Relaxed structures: ScAlO3

Films of ScAlO3 with (11-20) faces were cut to different thicknesses. Each has the bulk's composition, and bare surfaces. The in-plane lattice was held at the bulk's, and all atoms relaxed.

ScAlO3 (R-3), relaxed in PBE (VASP):
{"group": "R-3", "cell": {"a": 5.076, "c": 13.858}, "sites": [["Al", "6c", 0, 0, 0.347], ["O", "18f", 0.0191, 0.377, 0.9221], ["Sc", "6c", 0, 0, 0.1379]]}

The (11-20) surface of ScAlO3 (R-3), 5.1 Å film, relaxed in PBE (VASP):
20
Lattice="7.4631 -0.0001 0 -0.5571 5.4422 0 0 0 17.549" pbc="T T F"
O 1.674 2.43 6.625
O 4.111 4.636 6.776
O 6.682 0.809 6.962
Sc 4.677 1.148 7.377
Sc 2.271 4.034 7.473
Al 0.886 1.198 7.64
Al 5.819 4.557 7.666
O 0.208 4.68 8.063
O 2.84 0.764 8.244
O 5.365 2.861 8.339
O 4.994 5.302 9.21
O 0.613 1.957 9.305
O 2.688 3.483 9.486
Al 2.567 1.523 9.909
Al 4.54 3.606 9.883
Sc 0.625 4.13 10.076
Sc 6.239 1.573 10.172
O 4.234 1.912 10.587
O 6.248 3.527 10.773
O 1.779 0.291 10.924

The (11-20) surface of ScAlO3 (R-3), 7.6 Å film, relaxed in PBE (VASP):
30
Lattice="7.4631 -0.0001 0 -0.5571 5.4422 0 0 0 20.0872" pbc="T T F"
O 1.801 2.287 6.613
O 4.122 4.63 6.734
O 6.698 0.789 6.974
Sc 4.661 1.154 7.434
Sc 2.308 3.984 7.358
Al 0.929 1.092 7.617
Al 5.787 4.522 7.664
O 0.225 4.569 7.988
O 2.86 0.706 8.372
O 5.344 2.862 8.449
O 4.965 5.361 9.137
O 0.619 1.81 9.291
O 2.712 3.432 9.321
Al 2.498 1.607 9.993
Sc 0.704 3.89 9.961
Sc 6.202 1.553 10.126
Al 4.408 3.836 10.094
O 4.194 2.01 10.766
O 6.287 3.632 10.796
O 1.941 0.081 10.95
O 1.562 2.58 11.638
O 4.046 4.736 11.715
O 6.681 0.873 12.099
Al 1.119 0.92 12.423
Al 5.977 4.35 12.47
Sc 4.598 1.458 12.729
Sc 2.245 4.288 12.653
O 0.207 4.653 13.114
O 2.784 0.812 13.353
O 5.105 3.155 13.474

The (11-20) surface of ScAlO3 (R-3), 10.2 Å film, relaxed in PBE (VASP):
40
Lattice="7.4631 -0.0001 0 -0.5571 5.4422 0 0 0 22.6254" pbc="T T F"
O 1.944 2.184 6.622
O 4.086 4.66 6.737
O 6.679 0.811 7.014
Sc 2.31 3.936 7.373
Sc 4.555 1.15 7.457
Al 0.944 1.056 7.608
Al 5.759 4.543 7.666
O 0.218 4.542 7.941
O 5.318 2.87 8.441
O 2.833 0.625 8.458
O 0.65 1.828 9.249
O 4.953 5.327 9.164
O 2.725 3.413 9.321
Al 2.453 1.599 10.044
Sc 6.246 1.571 10.023
Sc 0.713 3.96 9.964
Al 4.43 3.771 10.087
O 4.202 1.928 10.742
O 6.312 3.61 10.846
O 1.896 0.096 11.076
O 1.557 2.625 11.549
O 4.047 4.553 11.78
O 6.714 0.793 11.884
Al 5.929 4.392 12.538
Al 1 1.122 12.581
Sc 4.67 1.15 12.603
Sc 2.183 4.203 12.661
O 0.171 4.75 13.304
O 2.803 0.893 13.376
O 5.406 2.837 13.462
O 0.62 2.096 14.167
O 5.04 5.293 14.185
O 2.678 3.621 14.684
Al 2.509 1.665 15.017
Al 4.6 3.62 14.96
Sc 6.361 1.571 15.168
Sc 0.586 4.227 15.252
O 4.238 1.91 15.611
O 6.273 3.503 15.889
O 1.509 0.537 16.004
